Relaxed structures: In2Al2N3P

In In2Al2N3P, one N atom in 12 (next to 2 Al) was replaced by C, O or S. All runs used one cell of 32 atoms, in which the atoms and the lattice relaxed.

C substituting for N (next to 2 Al) in In2Al2N3P (Cm), 1 in 12, relaxed in PBEsol:
32
Lattice="-2.7977 3.4217 5.4213 2.7977 3.4217 -5.4213 -10.0866 -3.4217 -5.6879" pbc="T T T"
In -9.106 0 -7.549
Al -5.581 0 -7.548
In -2.7 1.744 -7.405
N -7.152 0 -6.538
In -6.975 -1.72 -5.257
In -6.975 1.72 -5.257
In -0.585 3.422 -5.152
Al -4.306 0 -4.774
Al -4.294 3.422 -4.763
N -5.076 1.713 -4.213
N 1.339 3.422 -4.1
P -8.784 -1.722 -3.652
P -8.784 1.722 -3.652
P -2.325 0 -3.491
P -2.317 3.422 -3.479
In -11.911 0 -2.127
Al -8.402 0 -2.142
In -5.497 1.678 -1.984
Al -1.931 1.717 -1.986
Al -1.931 5.127 -1.986
C -6.669 0 -1.264
N -6.717 3.422 -1.245
N -9.979 0 -1.132
N -0.251 1.711 -1.119
N -0.251 5.133 -1.119
N -3.48 1.723 -0.982
N -3.48 5.12 -0.982
In -3.354 3.422 0.29
Al -0.656 1.704 0.781
Al -0.656 5.139 0.781
N -7.874 1.709 1.208
N -1.437 3.422 1.329

O substituting for N (next to 2 Al) in In2Al2N3P (Cm), 1 in 12, relaxed in PBEsol:
32
Lattice="-2.8062 3.5018 5.3861 2.8062 3.5018 -5.3861 -9.9779 -3.5018 -5.5791" pbc="T T T"
Al -5.501 0 -7.475
In -2.571 1.724 -7.375
N -7.053 0 -6.428
In -6.94 -1.739 -5.192
In -6.94 1.739 -5.192
In -0.515 3.502 -5.107
Al -4.194 0 -4.704
Al -4.26 3.502 -4.665
N -4.996 1.75 -4.214
N 1.399 3.502 -4.079
P -8.65 -1.753 -3.495
P -8.65 1.753 -3.495
P -2.26 0 -3.401
P -2.274 3.502 -3.446
Al -8.412 0 -2.081
In -5.378 1.777 -1.989
Al -1.921 1.765 -2.003
Al -1.921 5.239 -2.003
In 0.96 3.502 -1.854
N -6.598 3.502 -1.22
O -6.829 0 -1.117
N -0.241 1.762 -1.105
N -0.241 5.241 -1.105
N -9.922 0 -1.012
N -3.459 1.763 -0.936
N -3.459 5.241 -0.936
In -3.328 3.502 0.313
Al -0.631 1.757 0.794
Al -0.631 5.247 0.794
N -7.802 1.752 1.172
N -1.406 3.502 1.324
In -1.884 3.502 3.541

S substituting for N (next to 2 Al) in In2Al2N3P (Cm), 1 in 12, relaxed in PBEsol:
32
Lattice="-2.8429 3.5233 5.4297 2.8429 3.5233 -5.4297 -10.1344 -3.5233 -5.6375" pbc="T T T"
Al -5.611 0 -7.519
In -2.474 1.518 -7.46
N -7.183 0 -6.493
In -7.018 -1.755 -5.264
In -7.018 1.755 -5.264
In -0.546 3.523 -5.133
Al -4.276 0 -4.74
Al -4.337 3.523 -4.494
N -5.082 1.756 -4.246
N 1.371 3.523 -4.098
P -8.806 -1.852 -3.623
P -8.806 1.852 -3.623
P -2.315 0 -3.423
P -2.277 3.523 -3.424
Al -8.827 0 -2.36
Al -1.944 1.764 -1.994
In -5.317 2.005 -2.03
Al -1.944 5.283 -1.994
In 0.955 3.523 -1.849
S -6.69 0 -1.339
N -6.773 3.523 -1.194
N -10.121 0 -1.059
N -0.268 1.772 -1.101
N -0.268 5.274 -1.101
N -3.463 1.785 -0.9
N -3.463 5.262 -0.9
In -3.348 3.523 0.373
Al -0.671 1.745 0.802
Al -0.671 5.302 0.802
N -7.925 1.768 1.183
N -1.42 3.523 1.369
In -1.962 3.523 3.606
